Computed properties of Sc6N5 (C2/m)

The starting structure is a calculated one, made by putting other elements into a structure from the Materials Project or the Crystallography Open Database and relaxing it with the learned potential PET-OMat.

How was it computed?
We optimised the atoms and lattice with plane-wave r2SCAN in our DFT code, keeping the symmetry. For comparison we relaxed it with PBEsol (our DFT code) and the machine-learned potential MACE-MPA-0.

Computing times, on virtual CPUs of a shared AMD EPYC server
Method | k-points | One run
r2SCAN (our DFT code) | 7×7×6 | 96 s on 1 CPU
r2SCAN (VASP) | 7×7×6 | not given
PBEsol (our DFT code) | 7×7×6 | 66 s on 1 CPU
r2SCAN (our DFT code, second run) | 7×7×6 | 60 s on 1 CPU
HSE06 (our DFT code) | 7×7×6 | 87 s on 6 CPUs
MACE-MPA-0 | n/a | under 1 s on 1 CPU
One run is the wall time to compute the 11-atom cell from scratch, at fixed geometry with those k-points, plus any analysis of its bands, orbitals and charges, which differs between methods.

The density of states is a broadened average over interpolated bands, and can be 20% or more from the value at the Fermi level itself.

What does the calculation predict?
Property | r2SCAN | PBEsol | MACE-MPA-0
Formation energy (eV/atom) | −2.022 | −1.927 | −1.807
Volume per atom (Å³) | 12.55 | 12.28 | 12.68
Bulk modulus (GPa) | n/a | 175 | 149
Density of states within 0.4 eV of E_F (states/eV per atom) | 0.20 | 0.24 | n/a
Shear modulus (GPa) | n/a | 136 | 119
Debye temperature from elasticity (K) | n/a | 812 | 763
Highest phonon at Γ (cm⁻¹) | n/a | 595 | 562

It has no band gap in r2SCAN, and the states at the Fermi level are mainly Sc d. It has none in HSE06 either.

What is known of its stability?
At 0 K, PBEsol finds no imaginary vibration at the zone centre.

Where are the atoms?
The crystal is monoclinic (C2/m). Its primitive cell in extended XYZ format, in Å:
11
Lattice="2.7679 -4.7855 0.0005 2.7679 4.7855 0.0005 -1.8587 0 5.2118" pbc="T T T"
N 0 0 0
N 2.768 -1.595 0.001
N 2.768 1.595 0.001
N 1.839 -3.188 2.606
N 1.839 3.188 2.606
Sc -0.093 0 3.97
Sc 3.77 0 1.243
Sc 0.877 1.666 1.283
Sc 2.8 -1.666 3.93
Sc 2.8 1.666 3.93
Sc 0.877 -1.666 1.283